Crystal record: ScHfSnN (P-3m1)

This crystal was built from ScTiSnN (P-3m1) by replacing Ti by Hf.

The geometry is from r2SCAN (our DFT code, 500 eV cutoff) under symmetry constraints. Values from the hybrid HSE06 (our DFT code) and PBEsol (our DFT code) follow a separate relaxation.

Computing times, on virtual CPUs of a shared AMD EPYC server
Method | k-points | One run
r2SCAN (our DFT code) | 13×13×3 | 58 s on 1 CPU
PBEsol (our DFT code) | 13×13×3 | 37 s on 1 CPU
r2SCAN+SOC (our DFT code) | 13×13×3 | 70 s on 2 CPUs
HSE06 (our DFT code) | 11×11×3 | 35 s on 8 CPUs
HSE12+SOC (our DFT code) | 11×11×3 | 2.6 min on 16 CPUs
One run is the wall time to compute the 8-atom cell from scratch, at fixed geometry with those k-points, plus any analysis of its bands, orbitals and charges, which differs between methods.

The resistivity is only the part that phonons cause in a perfect, ordered crystal, by the Boltzmann equation with harmonic phonons and no thermal expansion. In tests, half of 74 compounds measured 1.1 to 2 times r2SCAN's value, or 1.2 to 2.1 times PBEsol's, in part from their defects. A quarter measured more, carbides often several times as much, and a few about a third less than was computed. Spin-orbit coupling is left out, and can matter with Hf: in tests with Ta, W, Re, Ir and Pt, leaving it out put the resistivity 4 to 36% low. The mean over directions is the inverse of the mean conductivity, and is near a polycrystal's value. HSE06 tends to make a metal's bands too wide and its moments too large, so a GGA is often nearer to measurement.

Trigonal, P-3m1 (No. 164), with a = 3.267 Å, c = 14.486 Å
N 1a (0, 0, 0), 1b (0, 0, 1/2)
Sc 2d (1/3, 2/3, 0.0822)
Hf 2d (1/3, 2/3, 0.4139)
Sn 2d (2/3, 1/3, 0.2491)

At 0 K, r2SCAN finds no imaginary vibration in a supercell of 400 atoms.

Formation energy (eV/atom): r2SCAN gives −1.263, HSE06 gives −1.219, PBEsol gives −1.293
Volume per atom (Å³): r2SCAN gives 16.73, HSE06 gives 16.68, PBEsol gives 16.37
Resistivity from phonons at 300 K (mean over directions), in μΩ cm: r2SCAN gives 20.0, PBEsol gives 16.8
Bulk modulus (GPa): PBEsol gives 139

It has no band gap in r2SCAN, and the states at the Fermi level are mainly Sc d and Hf d. It has none in HSE06 or HSE12+SOC either. r2SCAN-L in the program VASP has no result, as it failed a test of convergence.